Relaxed structures: CdHgZn2S4

The Zn and Hg atoms of CdHgZn2S4 were arranged in different patterns on the sites that they share. All patterns used one cell of 16 atoms with 6 of these sites, and the atoms and the lattice relaxed.

CdHgZn2S4 (P3m1), P3m1 order with 20% unlike pairs, relaxed in r2SCAN (VASP):
{"group": "P3m1", "cell": {"a": 3.967, "c": 13.236}, "sites": [["Cd", "1c", "2/3", "1/3", 0.5072], ["Hg", "1a", 0, 0, 0.2338], ["S", "1a", 0, 0, 0.0428], ["S", "1a", 0, 0, 0.5839], ["S", "1c", "2/3", "1/3", 0.3167], ["S", "1c", "2/3", "1/3", 0.813], ["Zn", "1a", 0, 0, 0.7595], ["Zn", "1c", "2/3", "1/3", 0.9892]]}

CdHgZn2S4 (P3m1), P3m1 order with 20% unlike pairs, relaxed in PBEsol (Quantum ESPRESSO):
{"group": "P3m1", "cell": {"a": 3.938, "c": 13.118}, "sites": [["Cd", "1b", "1/3", "2/3", 0.5068], ["Hg", "1a", 0, 0, 0.2343], ["S", "1a", 0, 0, 0.0433], ["S", "1a", 0, 0, 0.5832], ["S", "1b", "1/3", "2/3", 0.3164], ["S", "1b", "1/3", "2/3", 0.8128], ["Zn", "1a", 0, 0, 0.7593], ["Zn", "1b", "1/3", "2/3", 0.9899]]}

CdHgZn2S4 (P3m1), P3m1 order with 40% unlike pairs, relaxed in r2SCAN (VASP):
{"group": "P3m1", "cell": {"a": 3.968, "c": 13.216}, "sites": [["Cd", "1c", "2/3", "1/3", 0.5037], ["Hg", "1c", "2/3", "1/3", 0.0066], ["S", "1a", 0, 0, 0.4266], ["S", "1a", 0, 0, 0.9245], ["S", "1c", "2/3", "1/3", 0.1979], ["S", "1c", "2/3", "1/3", 0.6952], ["Zn", "1a", 0, 0, 0.2506], ["Zn", "1a", 0, 0, 0.7489]]}

CdHgZn2S4 (P3m1), P3m1 order with 40% unlike pairs, relaxed in PBEsol (Quantum ESPRESSO):
{"group": "P3m1", "cell": {"a": 3.939, "c": 13.098}, "sites": [["Cd", "1c", "2/3", "1/3", 0.4963], ["Hg", "1c", "2/3", "1/3", 0.9935], ["S", "1a", 0, 0, 0.0751], ["S", "1a", 0, 0, 0.573], ["S", "1c", "2/3", "1/3", 0.3047], ["S", "1c", "2/3", "1/3", 0.8023], ["Zn", "1a", 0, 0, 0.2515], ["Zn", "1a", 0, 0, 0.7496]]}

CdHgZn2S4 (P3m1), P3m1 order with 30% unlike pairs, relaxed in r2SCAN (VASP):
{"group": "P3m1", "cell": {"a": 3.97, "c": 26.428}, "sites": [["Cd", "1c", "2/3", "1/3", 0.2458], ["Cd", "1c", "2/3", "1/3", 0.7455], ["Hg", "1a", 0, 0, 0.8792], ["Hg", "1c", "2/3", "1/3", 0.4942], ["S", "1a", 0, 0, 0.0345], ["S", "1a", 0, 0, 0.2842], ["S", "1a", 0, 0, 0.5351], ["S", "1a", 0, 0, 0.7838], ["S", "1c", "2/3", "1/3", 0.15], ["S", "1c", "2/3", "1/3", 0.3984], ["S", "1c", "2/3", "1/3", 0.6496], ["S", "1c", "2/3", "1/3", 0.9199], ["Zn", "1a", 0, 0, 0.1228], ["Zn", "1a", 0, 0, 0.3722], ["Zn", "1a", 0, 0, 0.623], ["Zn", "1c", "2/3", "1/3", 0.0078]]}

CdHgZn2S4 (P3m1), P3m1 order with 30% unlike pairs, relaxed in PBEsol (Quantum ESPRESSO):
{"group": "P3m1", "cell": {"a": 3.941, "c": 26.2}, "sites": [["Cd", "1c", "2/3", "1/3", 0.2458], ["Cd", "1c", "2/3", "1/3", 0.7456], ["Hg", "1a", 0, 0, 0.879], ["Hg", "1c", "2/3", "1/3", 0.4944], ["S", "1a", 0, 0, 0.0342], ["S", "1a", 0, 0, 0.2841], ["S", "1a", 0, 0, 0.535], ["S", "1a", 0, 0, 0.7838], ["S", "1c", "2/3", "1/3", 0.15], ["S", "1c", "2/3", "1/3", 0.3987], ["S", "1c", "2/3", "1/3", 0.6497], ["S", "1c", "2/3", "1/3", 0.9194], ["Zn", "1a", 0, 0, 0.1229], ["Zn", "1a", 0, 0, 0.3725], ["Zn", "1a", 0, 0, 0.6233], ["Zn", "1c", "2/3", "1/3", 0.0076]]}

CdHgZn2S4 (P3m1), P3m1 order with 10% unlike pairs, relaxed in r2SCAN (VASP):
{"group": "P3m1", "cell": {"a": 3.967, "c": 26.474}, "sites": [["Cd", "1a", 0, 0, 0.2615], ["Cd", "1a", 0, 0, 0.7404], ["Hg", "1a", 0, 0, 0.9886], ["Hg", "1b", "1/3", "2/3", 0.125], ["S", "1a", 0, 0, 0.1662], ["S", "1a", 0, 0, 0.4143], ["S", "1a", 0, 0, 0.6449], ["S", "1a", 0, 0, 0.893], ["S", "1b", "1/3", "2/3", 0.0299], ["S", "1b", "1/3", "2/3", 0.2998], ["S", "1b", "1/3", "2/3", 0.5297], ["S", "1b", "1/3", "2/3", 0.7787], ["Zn", "1a", 0, 0, 0.5023], ["Zn", "1b", "1/3", "2/3", 0.3875], ["Zn", "1b", "1/3", "2/3", 0.6178], ["Zn", "1b", "1/3", "2/3", 0.8664]]}

CdHgZn2S4 (P3m1), P3m1 order with 10% unlike pairs, relaxed in PBEsol (Quantum ESPRESSO):
{"group": "P3m1", "cell": {"a": 3.938, "c": 26.24}, "sites": [["Cd", "1a", 0, 0, 0.261], ["Cd", "1a", 0, 0, 0.7406], ["Hg", "1a", 0, 0, 0.989], ["Hg", "1b", "1/3", "2/3", 0.125], ["S", "1a", 0, 0, 0.1658], ["S", "1a", 0, 0, 0.414], ["S", "1a", 0, 0, 0.645], ["S", "1a", 0, 0, 0.8934], ["S", "1b", "1/3", "2/3", 0.03], ["S", "1b", "1/3", "2/3", 0.2992], ["S", "1b", "1/3", "2/3", 0.5295], ["S", "1b", "1/3", "2/3", 0.7788], ["Zn", "1a", 0, 0, 0.5025], ["Zn", "1b", "1/3", "2/3", 0.3873], ["Zn", "1b", "1/3", "2/3", 0.6179], ["Zn", "1b", "1/3", "2/3", 0.867]]}
